Crystal record: BaNi2Pb2O7 (I4/mmm)

BaNi2Pb2O7 was built from BaNi2Sn2O7 (I4/mmm) by replacing Sn by Pb.

How was it computed?
The geometry is from r2SCAN (our DFT code, 500 eV cutoff) under symmetry constraints. Values from PBEsol (our DFT code) follow a separate relaxation.

Computing times, on virtual CPUs of a shared AMD EPYC server
Method | k-points | One run
r2SCAN (our DFT code) | 7×7×7 | 1.9 min on 1 CPU
PBEsol (our DFT code) | 7×7×7 | 76 s on 1 CPU
MS0 (VASP) | 7×7×7 | not given
r2SCAN+rVV10 (our DFT code) | 7×7×7 | 52 s on 1 CPU
HSE06 (our DFT code) | 7×7×7 | 35 s on 16 CPUs
HISS (our DFT code) | 7×7×7 | 42 s on 16 CPUs
PBEsol+DMFT (w2dynamics) | 8×8×8 | not given
One run is the wall time to compute the 12-atom cell from scratch, at fixed geometry with those k-points, plus any analysis of its bands, orbitals and charges, which differs between methods. DMFT's k-points and times are for primitive cells, which can have fewer atoms, and one run covers its bands and all the iterations of its loop.

A machine-learned potential finds that this structure, once disturbed, distorts and gains at least 8 meV per atom. r2SCAN tends to overstate a metal's moments. r2SCAN often misses the gap of magnetic compounds like this one. Bulk BaNi2Pb2O7 was computed with parallel spins. At its relaxed geometry under PBEsol, the lower of two antiparallel starts ends about 215 meV per magnetic atom lower, so the moment, gap and stability given are not the ground state's. That test may not hold for r2SCAN, which finds much larger moments.

Where are the atoms?
The crystal is tetragonal (I4/mmm). Its primitive cell in POSCAR format:
BaNi2Pb2O7
1.0
0 -4.298 0
-4.298 0 0
2.149 -2.149 -8.6761
O Ni Pb Ba
7 2 2 1
Direct
0.5 0.5 0
0.2553 0.7447 0.4895
0.7447 0.2553 0.5105
0.6279 0.8721 0.7442
0.3721 0.1279 0.2558
0.1279 0.3721 0.7442
0.8721 0.6279 0.2558
0.75 0.75 0.5
0.25 0.25 0.5
0.3783 0.6217 0.2434
0.6217 0.3783 0.7566
0 0 0

What does the calculation predict?
Formation energy (eV/atom): r2SCAN gives −1.334, PBEsol gives −1.057
Spin moment per atom (μB): r2SCAN gives 0.33, PBEsol gives 0.28
Volume per atom (Å³): r2SCAN gives 13.36, PBEsol gives 13.31
Bulk modulus (GPa): PBEsol gives 119

It has no band gap in r2SCAN, and the states at the Fermi level are mainly O p and Ni d. MS0 in the program VASP disagrees on the spin moment per atom, giving 0.11 μB. Dynamical mean-field theory (PBEsol+DMFT in w2dynamics; U = 8.9 eV and J = 0.93 eV on Ni d; a static U of 8 eV on O p) describes the paramagnet at 600 K. Such results depend on U and J, and a gap is typically 0.6 eV off. The paramagnet is an insulator, whose gap is set by a wide band with few states. It has a gap of about 0.4 eV and unscreened d moments of up to 1.9 μB.

What is known of its stability?
At 0 K, r2SCAN finds no imaginary vibration at the zone centre, though PBEsol finds it unstable in this magnetic order.